Crystal record: SrV2O6 (C2/m)

The starting structure is a calculated one from the Alexandria database (agm002175351).

Method
Structure relaxed by r2SCAN in the program VASP. Also run on that structure: G0W0@HSE06 (VASP). Relaxed separately: PBEsol (VASP).

Computing times, on virtual CPUs of a shared Intel Xeon server
Method | k-points | One run
r2SCAN (VASP) | 7×7×4 | 3.2 min on 2 CPUs
PBEsol (VASP) | 7×7×4 | 3.3 min on 1 CPU
MS2 (VASP) | 7×7×4 | 5.2 min on 2 CPUs
DSH (VASP) | 4×4×2 | 5.2 min on 16 CPUs
HSE06 (VASP) | 4×4×2 | 5.5 min on 16 CPUs
G0W0@HSE06 (VASP) | 4×4×2 | 55 min on 16 CPUs
evGW0@r2SCAN (VASP) | 4×4×2 | 18 min on 16 CPUs
G0W0+BSE (VASP) | 7×7×3 | 13 min on 16 CPUs
One run is the wall time to compute the 9-atom cell from scratch, at fixed geometry with those k-points, plus any analysis of its bands, orbitals and charges, which differs between methods. One run of DSH (VASP) leaves out the run for its permittivity. Semilocal runs correct the energies, forces and stresses of HSE06 (VASP) for a coarse k-mesh, and a single run's time leaves them out. The time of a method with +BSE in its name includes its semilocal bands and screening, but not the run whose gap it borrows.

The G0W0@HSE06 gap is rough, as its basis and k-mesh aren't fully converged.

Structure
The crystal is monoclinic (C2/m). Its primitive cell in extended XYZ format, in Å:
9
Lattice="4.6402 -1.8216 0.0425 4.6402 1.8216 0.0425 -2.6046 0 6.9103" pbc="T T T"
O -1.587 0 4.671
O 8.263 0 2.324
O 1.686 0 3.054
O 4.99 0 3.941
O 0.726 0 5.879
O 5.95 0 1.116
V 0.053 0 4.336
V 6.622 0 2.659
Sr 0 0 0

Properties
Property | Method and value
Band gap (eV) | r2SCAN gives 2.68, G0W0@HSE06 gives 4.54, PBEsol gives 2.32
Formation energy (eV/atom) | r2SCAN gives −2.820, PBEsol gives −2.651
Volume per atom (Å³) | r2SCAN gives 13.02, PBEsol gives 12.87
Mean static permittivity | PBEsol gives 25.4

In r2SCAN the gap is indirect; the valence edge is mainly O p; the conduction edge is mainly V d. The self-consistent evGW0@r2SCAN in the program VASP gives a band gap of 4.64 eV. Local-orbital vdW-DF2 in the program SIESTA has no result, as it relaxes the crystal to another structure. Excitons were added by the Bethe-Salpeter equation (G0W0+BSE, in VASP), on r2SCAN bands moved rigidly to the gap of G0W0@HSE06. In tests, such excitons' binding energies lay 10 to 90% above those of published calculations. The ions are held still. In a polar crystal their screening weakens the real binding, at times severalfold if it is well under 1 eV. The equation's k-mesh and limited bands can put its refractive index 5% off, or 10% near the absorption edge. Too narrow a borrowed gap puts the excitons too low by as much, and an index too high. In G0W0+BSE, the lowest direct exciton's binding energy is 1.26 eV, the lowest bright exciton's energy is 3.95 eV and the mean refractive index at 589 nm is 2.22. The binding energy counts from the smallest direct gap, and that exciton is dark or weak.

Stability
At 0 K, PBEsol finds no imaginary vibration at the zone centre, though the machine-learned potential PET-OMAD-S+D3(BJ) finds it unstable, with imaginary vibration in a supercell of 72 atoms (down to 44i cm⁻¹).